Relaxed structures: MoVS4

Sheets with different numbers of (100) layers were taken from layered MoVS4, stacked as in the bulk. Indices refer to the conventional cell of the ordered crystal (Pmma). On the hexagonal axes of the simpler crystal in which V and Mo aren't told apart, (100) is of the type {0001}. Each sheet stands free in vacuum, and its atoms and in-plane lattice relaxed.

MoVS4 (Pmma), relaxed in PBE+D3(BJ):
{"group": "Pmma", "cell": {"a": 11.734, "b": 3.143, "c": 5.457}, "sites": [["Mo", "2f", 0.25, 0.5, 0.8383], ["S", "4i", 0.1199, 0, 0.6647], ["S", "4j", 0.1222, 0.5, 0.1782], ["V", "2e", 0.25, 0, 0.3368]]}

A sheet of MoVS4 (Pmma), 1 layer, relaxed in PBE+D3(BJ):
6
Lattice="3.1505 0 0 0 5.472 0 0 0 16.0531" pbc="T T F"
S 0 1.835 6.492
S 1.575 4.498 6.526
Mo 1.575 0.885 8.027
V 0 3.634 8.027
S 1.575 4.498 9.527
S 0 1.835 9.561

A sheet of MoVS4 (Pmma), 2 layers, relaxed in PBE+D3(BJ):
12
Lattice="3.1459 0 0 0 5.4636 0 0 0 21.9186" pbc="T T F"
S 0 1.84 6.472
S 1.573 4.496 6.507
Mo 1.573 0.891 8.011
V 0 3.633 8.015
S 0 1.839 9.535
S 1.573 4.5 9.509
S 1.573 0.964 12.41
S 0 3.624 12.383
V 0 1.83 13.903
Mo 1.573 4.573 13.908
S 1.573 0.968 15.412
S 0 3.623 15.447

A sheet of MoVS4 (Pmma), 3 layers, relaxed in PBE+D3(BJ):
18
Lattice="3.1444 0 0 0 5.4611 0 0 0 27.784" pbc="T T F"
S 0 1.833 6.464
S 1.572 4.487 6.498
Mo 1.572 0.884 8.005
V 0 3.625 8.009
S 0 1.832 9.529
S 1.572 4.491 9.502
S 1.572 0.972 12.393
S 0 3.629 12.365
V 0 1.838 13.892
Mo 1.572 4.577 13.892
S 1.572 0.972 15.391
S 0 3.629 15.419
S 0 1.832 18.255
S 1.572 4.491 18.282
Mo 1.572 0.884 19.779
V 0 3.625 19.775
S 0 1.833 21.32
S 1.572 4.487 21.286
